Monoclinic SrCaYO3 from first principles

SrCaYO3 was modelled from Ca2YS3 (P-3m1) by replacing S by O, then replacing 50% of the Ca by Sr in an ordered pattern.

How was it computed?
We optimised the atoms and lattice with plane-wave r2SCAN in our DFT code, keeping the symmetry. For comparison we relaxed it with PBEsol (our DFT code) and the machine-learned potential MACE-MPA-0.

Computing times, on virtual CPUs of a shared AMD EPYC server
Method | k-points | One run
r2SCAN (our DFT code) | 10×10×10 | 3.1 min on 4 CPUs
r2SCAN (VASP) | 10×10×10 | not given
PBEsol (our DFT code) | 10×10×10 | 89 s on 2 CPUs
r2SCAN-L (VASP) | 10×10×10 | not given
r2SCAN (our DFT code, second run) | 10×10×10 | 2.1 min on 2 CPUs
HISS (our DFT code) | 10×10×10 | 2.5 min on 16 CPUs
HSE06 (our DFT code) | 10×10×10 | 2.8 min on 16 CPUs
MACE-MPA-0 | n/a | under 1 s on 1 CPU
One run is the wall time to compute the 12-atom cell from scratch, at fixed geometry with those k-points, plus any analysis of its bands, orbitals and charges, which differs between methods.

The density of states is a broadened average over interpolated bands, and can be 20% or more from the value at the Fermi level itself.

Where are the atoms?
data_SrCaYO3
_symmetry_space_group_name_H-M 'C2/m'
_symmetry_Int_Tables_number 12
_cell_length_a 18.153
_cell_length_b 3.455
_cell_length_c 5.996
_cell_angle_alpha 90
_cell_angle_beta 109.27
_cell_angle_gamma 90
loop_
_atom_site_label
_atom_site_fract_x
_atom_site_fract_y
_atom_site_fract_z
O1 0 0 0
O2 0 0.5 0.5
O3 0.1713 0 0.4921
O4 0.6748 0 0.0214
Sr1 0.0847 0 0.7522
Ca1 0.5833 0 0.249
Y1 0.2506 0 0.2523

What is known of its stability?
At 0 K, MACE-MPA-0 finds no imaginary vibration in a supercell of 48 atoms. Its r2SCAN energy of mixing from Ca2YO3 and Sr2YO3 in the P-3m1 structure is +25 meV/atom.

What does the calculation predict?
Formation energy (eV/atom): r2SCAN gives −3.039, PBEsol gives −2.908, MACE-MPA-0 gives −2.928
Volume per atom (Å³): r2SCAN gives 14.79, PBEsol gives 14.47, MACE-MPA-0 gives 15.69
Bulk modulus (GPa): MACE-MPA-0 gives 87
Density of states within 0.4 eV of E_F (states/eV per atom): r2SCAN gives 0.20, PBEsol gives 0.20

It has no band gap in r2SCAN, and the states at the Fermi level are mainly Y d. It has none in HISS or HSE06 either.